Relaxed structures: Cu2HgGeS4

A uniaxial stress strained Cu2HgGeS4 along [110]. Positive strain is tensile. The atoms and the rest of the lattice relaxed, so that the only stress is the imposed one.

Cu2HgGeS4 (I-42m), -0.75% uniaxial strain along [110], relaxed in r2SCAN (our DFT code):
{"group": "Fmm2", "cell": {"a": 7.73, "b": 7.787, "c": 10.547}, "sites": [["Cu", "8b", 0.25, 0.25, 0.2495], ["Ge", "4a", 0, 0, 0.5001], ["Hg", "4a", 0, 0, 0.9991], ["S", "8c", 0, 0.2249, 0.3656], ["S", "8d", 0.2255, 0, 0.6353]]}

Cu2HgGeS4 (I-42m), -0.75% uniaxial strain along [110], relaxed in PBEsol (our DFT code):
{"group": "Fmm2", "cell": {"a": 7.659, "b": 7.715, "c": 10.513}, "sites": [["Cu", "8b", 0.25, 0.25, 0.2495], ["Ge", "4a", 0, 0, 0.5001], ["Hg", "4a", 0, 0, 0.9992], ["S", "8c", 0, 0.2275, 0.3639], ["S", "8d", 0.2279, 0, 0.637]]}

Cu2HgGeS4 (I-42m), -0.75% uniaxial strain along [110], relaxed in HSE06 (our DFT code):
{"group": "Fmm2", "cell": {"a": 7.746, "b": 7.803, "c": 10.655}, "sites": [["Cu", "8b", 0.25, 0.25, 0.2495], ["Ge", "4a", 0, 0, 0.5], ["Hg", "4a", 0, 0, 0.9993], ["S", "8c", 0, 0.2247, 0.369], ["S", "8d", 0.2252, 0, 0.6318]]}

Cu2HgGeS4 (I-42m), -0.75% uniaxial strain along [110], relaxed in PBE0 (our DFT code):
{"group": "Fmm2", "cell": {"a": 7.741, "b": 7.798, "c": 10.646}, "sites": [["Cu", "8b", 0.25, 0.25, 0.2495], ["Ge", "4a", 0, 0, 0.5], ["Hg", "4a", 0, 0, 0.9993], ["S", "8c", 0, 0.2246, 0.369], ["S", "8d", 0.2252, 0, 0.6318]]}

Cu2HgGeS4 (I-42m), -1.5% uniaxial strain along [110], relaxed in r2SCAN (our DFT code):
{"group": "Fmm2", "cell": {"a": 7.671, "b": 7.786, "c": 10.6}, "sites": [["Cu", "8b", 0.25, 0.25, 0.249], ["Ge", "4a", 0, 0, 0.5003], ["Hg", "4a", 0, 0, 0.9982], ["S", "8c", 0, 0.2247, 0.3662], ["S", "8d", 0.226, 0, 0.6356]]}

Cu2HgGeS4 (I-42m), -1.5% uniaxial strain along [110], relaxed in PBEsol (our DFT code):
{"group": "Fmm2", "cell": {"a": 7.601, "b": 7.714, "c": 10.567}, "sites": [["Cu", "8b", 0.25, 0.25, 0.249], ["Ge", "4a", 0, 0, 0.5002], ["Hg", "4a", 0, 0, 0.9984], ["S", "8c", 0, 0.2273, 0.3645], ["S", "8d", 0.2283, 0, 0.6373]]}

Cu2HgGeS4 (I-42m), -1.5% uniaxial strain along [110], relaxed in HSE06 (our DFT code):
{"group": "Fmm2", "cell": {"a": 7.688, "b": 7.802, "c": 10.707}, "sites": [["Cu", "8b", 0.25, 0.25, 0.249], ["Ge", "4a", 0, 0, 0.5002], ["Hg", "4a", 0, 0, 0.9986], ["S", "8c", 0, 0.2245, 0.3695], ["S", "8d", 0.2256, 0, 0.6321]]}

Cu2HgGeS4 (I-42m), -1.5% uniaxial strain along [110], relaxed in PBE0 (our DFT code):
{"group": "Fmm2", "cell": {"a": 7.682, "b": 7.797, "c": 10.698}, "sites": [["Cu", "8b", 0.25, 0.25, 0.2489], ["Ge", "4a", 0, 0, 0.5002], ["Hg", "4a", 0, 0, 0.9985], ["S", "8c", 0, 0.2245, 0.3696], ["S", "8d", 0.2256, 0, 0.6321]]}

Cu2HgGeS4 (I-42m), -2.25% uniaxial strain along [110], relaxed in r2SCAN (our DFT code):
{"group": "Fmm2", "cell": {"a": 7.613, "b": 7.786, "c": 10.655}, "sites": [["Cu", "8b", 0.25, 0.25, 0.2484], ["Ge", "4a", 0, 0, 0.5006], ["Hg", "4a", 0, 0, 0.9971], ["S", "8c", 0, 0.2245, 0.3668], ["S", "8d", 0.2265, 0, 0.636]]}

Cu2HgGeS4 (I-42m), -2.25% uniaxial strain along [110], relaxed in PBEsol (our DFT code):
{"group": "Fmm2", "cell": {"a": 7.543, "b": 7.714, "c": 10.621}, "sites": [["Cu", "8b", 0.25, 0.25, 0.2484], ["Ge", "4a", 0, 0, 0.5003], ["Hg", "4a", 0, 0, 0.9975], ["S", "8c", 0, 0.2271, 0.3651], ["S", "8d", 0.2287, 0, 0.6376]]}

Cu2HgGeS4 (I-42m), -2.25% uniaxial strain along [110], relaxed in HSE06 (our DFT code):
{"group": "Fmm2", "cell": {"a": 7.629, "b": 7.802, "c": 10.758}, "sites": [["Cu", "8b", 0.25, 0.25, 0.2484], ["Ge", "4a", 0, 0, 0.5003], ["Hg", "4a", 0, 0, 0.9977], ["S", "8c", 0, 0.2243, 0.3701], ["S", "8d", 0.2261, 0, 0.6325]]}

Cu2HgGeS4 (I-42m), -2.25% uniaxial strain along [110], relaxed in PBE0 (our DFT code):
{"group": "Fmm2", "cell": {"a": 7.624, "b": 7.797, "c": 10.749}, "sites": [["Cu", "8b", 0.25, 0.25, 0.2484], ["Ge", "4a", 0, 0, 0.5003], ["Hg", "4a", 0, 0, 0.9977], ["S", "8c", 0, 0.2242, 0.3702], ["S", "8d", 0.2261, 0, 0.6324]]}

Cu2HgGeS4 (I-42m), -2.25% uniaxial strain along [110], relaxed in LDA (CP2K):
{"group": "Fmm2", "cell": {"a": 7.474, "b": 7.645, "c": 10.528}, "sites": [["Cu", "8b", 0.25, 0.25, 0.2484], ["Ge", "4a", 0, 0, 0.5004], ["Hg", "4a", 0, 0, 0.9974], ["S", "8c", 0, 0.2262, 0.3654], ["S", "8d", 0.2279, 0, 0.6373]]}

Cu2HgGeS4 (I-42m), -2.25% uniaxial strain along [110], other dimensions held, relaxed in r2SCAN (our DFT code):
{"group": "Fmm2", "cell": {"a": 7.613, "b": 7.788, "c": 10.495}, "sites": [["Cu", "8b", 0.25, 0.25, 0.2484], ["Ge", "4a", 0, 0, 0.5006], ["Hg", "4a", 0, 0, 0.9969], ["S", "8c", 0, 0.2245, 0.3663], ["S", "8d", 0.2266, 0, 0.6366]]}

Cu2HgGeS4 (I-42m), -2.25% uniaxial strain along [110], other dimensions held, relaxed in PBEsol (our DFT code):
{"group": "Fmm2", "cell": {"a": 7.543, "b": 7.717, "c": 10.459}, "sites": [["Cu", "8b", 0.25, 0.25, 0.2483], ["Ge", "4a", 0, 0, 0.5004], ["Hg", "4a", 0, 0, 0.9973], ["S", "8c", 0, 0.2271, 0.3647], ["S", "8d", 0.2287, 0, 0.6381]]}

Cu2HgGeS4 (I-42m), -2.25% uniaxial strain along [110], other dimensions held, relaxed in HSE06 (our DFT code):
{"group": "Fmm2", "cell": {"a": 7.629, "b": 7.805, "c": 10.602}, "sites": [["Cu", "8b", 0.25, 0.25, 0.2483], ["Ge", "4a", 0, 0, 0.5003], ["Hg", "4a", 0, 0, 0.9976], ["S", "8c", 0, 0.2244, 0.3695], ["S", "8d", 0.2263, 0, 0.6332]]}

Cu2HgGeS4 (I-42m), -2.25% uniaxial strain along [110], other dimensions held, relaxed in PBE0 (our DFT code):
{"group": "Fmm2", "cell": {"a": 7.624, "b": 7.799, "c": 10.593}, "sites": [["Cu", "8b", 0.25, 0.25, 0.2483], ["Ge", "4a", 0, 0, 0.5004], ["Hg", "4a", 0, 0, 0.9976], ["S", "8c", 0, 0.2244, 0.3696], ["S", "8d", 0.2262, 0, 0.6332]]}
